ZrTiPd6 (P63/mmc)

ZrTiPd6 was built from TiPd3 (P63/mmc) by replacing 50% of the Ti by Zr in an ordered pattern.

We optimised the atoms and lattice with plane-wave r2SCAN in our DFT code, keeping the symmetry. For comparison we relaxed it with the hybrid HSE06 (our DFT code) and PBEsol (our DFT code).

Computing times, on virtual CPUs of a shared AMD EPYC server
Method | k-points | One run
r2SCAN (our DFT code) | 7×7×4 | 77 s on 1 CPU
r2SCAN (VASP) | 7×7×4 | not given
PBEsol (our DFT code) | 7×7×4 | 54 s on 1 CPU
v2-sregTM (VASP) | 7×7×4 | not given
r2SCAN+SOC (our DFT code) | 7×7×4 | 64 s on 4 CPUs
HISS (our DFT code) | 7×7×4 | 44 s on 16 CPUs
HSE06 (our DFT code) | 7×7×4 | 40 s on 16 CPUs
One run is the wall time to compute the 16-atom cell from scratch, at fixed geometry with those k-points, plus any analysis of its bands, orbitals and charges, which differs between methods.

HSE06 tends to make a metal's bands too wide and its moments too large, so a GGA is often nearer to measurement. The density of states is a broadened average over interpolated bands, and can be 20% or more from the value at the Fermi level itself.

The crystal is hexagonal (P63/mmc). Its primitive cell in POSCAR format:
ZrTiPd6
1.0
5.5814 0 0
-2.7907 4.8337 0
0 0 9.1242
Ti Zr Pd
2 2 12
Direct
0 0 0
0 0 0.5
0.3333 0.6667 0.25
0.6667 0.3333 0.75
0.5 0 0
0.5 0.5 0.5
0 0.5 0
0.5 0 0.5
0.5 0.5 0
0 0.5 0.5
0.8334 0.6669 0.25
0.1666 0.3331 0.75
0.1666 0.8334 0.75
0.8334 0.1666 0.25
0.3331 0.1666 0.25
0.6669 0.8334 0.75

Property | Method and value
Formation energy (eV/atom) | r2SCAN gives −0.753, HSE06 gives −0.885, PBEsol gives −0.762
Volume per atom (Å³) | r2SCAN gives 15.39, HSE06 gives 15.30, PBEsol gives 15.06
Bulk modulus (GPa) | PBEsol gives 201
Density of states within 0.4 eV of E_F (states/eV per atom) | r2SCAN gives 0.33, HSE06 gives 0.23, PBEsol gives 0.34

It has no band gap in r2SCAN, and the states at the Fermi level are mainly Ti d and Pd d. It has none in HISS or HSE06 either. The force field EAM disagrees on the bulk modulus, giving 149 GPa.

At 0 K, PBEsol finds no imaginary vibration at the zone centre. Its r2SCAN energy of mixing from TiPd3 and ZrPd3 in the P63/mmc structure is +10 meV/atom.